Relaxed structures: Ga5As4Sb

Films of Ga5As4Sb with (010) faces were cut to different thicknesses. Each has the bulk's composition, and bare surfaces. Indices refer to the conventional cell of the ordered crystal (Cm). On the cubic axes of the simpler crystal in which As and Sb aren't told apart, (010) is of the type {110}. The in-plane lattice was held at the bulk's, and all atoms relaxed.

The (010) surface of Ga5As4Sb (Cm), 4.1 Å film, relaxed in PBEsol:
20
Lattice="12.1753 0 0 -2.7 9.5805 0 0 0 15.0363" pbc="T T F"
Sb 4.279 7.12 5.968
As 8.378 1.419 6.283
As 2.865 3.231 6.276
As 9.693 5.212 6.338
As -1.17 8.999 6.348
Ga 4.533 4.776 7.139
Ga 5.957 8.752 7.176
Ga 3.136 1.016 7.258
Ga 9.909 2.999 7.332
Ga -0.878 6.775 7.297
Ga 6.559 1.985 7.739
Ga 2.471 7.789 7.704
Ga 7.874 5.806 7.778
Ga 1.219 3.961 7.86
Ga 9.271 9.566 7.897
As 4.956 0.421 8.698
As 6.268 4.209 8.688
As 0.94 6.209 8.753
As 7.603 8.022 8.76
Sb -0.459 2.33 9.069

The (010) surface of Ga5As4Sb (Cm), 6.1 Å film, relaxed in PBEsol:
30
Lattice="12.1753 0 0 -2.7 9.5805 0 0 0 17.0726" pbc="T T F"
Sb 4.019 7.197 6.118
As 8.042 1.484 6.291
As 2.722 3.299 6.287
As 9.389 5.366 6.305
As -1.314 9.048 6.294
Ga 3.18 0.993 6.925
Ga 9.813 3.041 6.862
Ga 4.57 4.748 6.883
Ga -0.868 6.742 6.926
Ga 5.958 8.792 6.892
As 4.933 0.419 8.536
Ga 7.001 1.826 8.536
Sb -0.461 2.327 8.536
Ga 1.748 3.784 8.536
As 6.293 4.208 8.536
Ga 8.309 5.691 8.536
As 0.895 6.141 8.536
Ga 2.904 7.608 8.536
As 7.656 8.099 8.536
Ga -2.369 9.367 8.536
Ga 3.18 0.993 10.148
Ga -0.868 6.742 10.147
Ga 9.813 3.041 10.211
Ga 4.57 4.748 10.19
Ga 5.958 8.792 10.18
As 8.042 1.484 10.782
As 2.722 3.299 10.785
As 9.389 5.366 10.768
As -1.314 9.048 10.779
Sb 4.019 7.197 10.955

The (010) surface of Ga5As4Sb (Cm), 8.1 Å film, relaxed in PBEsol:
40
Lattice="12.1753 0 0 -2.7 9.5805 0 0 0 19.1089" pbc="T T F"
Sb 4.043 7.183 6.067
As 8.035 1.469 6.293
As 2.729 3.317 6.287
As 9.368 5.364 6.277
As -1.302 9.058 6.266
Ga 9.76 3.058 6.931
Ga 3.117 1.032 7.038
Ga 4.527 4.772 7.008
Ga -0.946 6.767 7.008
Ga 5.901 8.791 6.998
Ga 1.62 3.851 8.425
Ga 8.224 5.699 8.439
Ga 2.763 7.667 8.353
Ga -2.497 9.413 8.389
Ga 6.912 1.844 8.456
As 4.854 0.461 8.62
Sb -0.537 2.354 8.574
As 6.244 4.216 8.633
As 0.808 6.182 8.579
As 7.606 8.096 8.591
As 8.245 1.392 10.53
As 2.868 3.306 10.517
As 9.592 5.251 10.489
Sb 4.201 7.144 10.535
As -1.194 9.006 10.476
Ga 3.486 0.909 10.67
Ga 4.941 4.623 10.72
Ga -0.525 6.634 10.653
Ga 6.358 8.641 10.684
Ga 10.2 2.876 10.756
Ga 6.491 1.977 12.101
Ga 1.163 4.001 12.11
Ga 7.855 5.822 12.071
Ga 9.264 9.563 12.101
Ga 2.322 7.848 12.178
As 4.631 0.574 12.832
As 6.136 4.268 12.843
As 0.597 6.259 12.816
As 7.467 8.107 12.822
Sb 11.48 2.393 13.041
